Relaxed structures: LaB6

In LaB6, one La atom in 4 was replaced by Zr, Nd or Gd. All runs used one cell of 28 atoms, in which the atoms and the lattice relaxed.

Zr substituting for La in LaB6 (Pm-3m), 1 in 4, relaxed in r2SCAN (VASP):
{"group": "I4mm", "cell": {"a": 8.254, "c": 8.33}, "sites": [["B", "8c", 0.2424, 0.2424, 0.8968], ["B", "8c", 0.2434, 0.2434, 0.096], ["B", "16e", 0.0996, 0.2499, 0.2529], ["B", "16e", 0.1004, 0.2504, 0.7411], ["La", "2a", 0, 0, 0.501], ["La", "4b", 0, 0.5, 0.4916], ["Zr", "2a", 0, 0, 0.0876]]}

Zr substituting for La in LaB6 (Pm-3m), 1 in 4, relaxed in PBEsol (VASP):
{"group": "I4mm", "cell": {"a": 8.21, "c": 8.301}, "sites": [["B", "8c", 0.2411, 0.2411, 0.8968], ["B", "8c", 0.2423, 0.2423, 0.0957], ["B", "16e", 0.0995, 0.2499, 0.254], ["B", "16e", 0.1002, 0.2506, 0.7396], ["La", "2a", 0, 0, 0.5026], ["La", "4b", 0, 0.5, 0.4916], ["Zr", "2a", 0, 0, 0.0906]]}

Nd substituting for La in LaB6 (Pm-3m), 1 in 4, relaxed in r2SCAN (VASP):
{"group": "Im-3m", "cell": {"a": 8.293}, "sites": [["B", "48k", 0.1, 0.25, 0.25], ["La", "6b", 0, 0, 0.5], ["Nd", "2a", 0, 0, 0]]}

Nd substituting for La in LaB6 (Pm-3m), 1 in 4, relaxed in PBEsol (VASP) (doubtful: a missing or small moment may come from starting with too little spin, or none):
{"group": "Im-3m", "cell": {"a": 8.242}, "sites": [["B", "48k", 0.0997, 0.2497, 0.2497], ["La", "6b", 0, 0, 0.5], ["Nd", "2a", 0, 0, 0]]}
